Relaxed structures: CdSnS3

In CdSnS3, every Cd atom was replaced by Zn or Hg. Each began in the structure of CdSnS3, and the atoms and the lattice relaxed within its symmetry.

CdSnS3 (R-3), relaxed in PBE+D3(BJ) (GPAW):
{"group": "R-3", "cell": {"a": 6.565, "c": 17.634}, "sites": [["Cd", "6c", 0, 0, 0.3777], ["S", "18f", 0.0202, 0.382, 0.4149], ["Sn", "6c", 0, 0, 0.1567]]}

ZnSnS3 (R-3), held on the lattice of CdSnS3, relaxed in PBE+D3(BJ) (GPAW):
{"group": "R-3", "cell": {"a": 6.567, "c": 17.628}, "sites": [["S", "18f", 0.0091, 0.652, 0.4148], ["Sn", "6c", 0, 0, 0.1625], ["Zn", "6c", 0, 0, 0.4136]]}
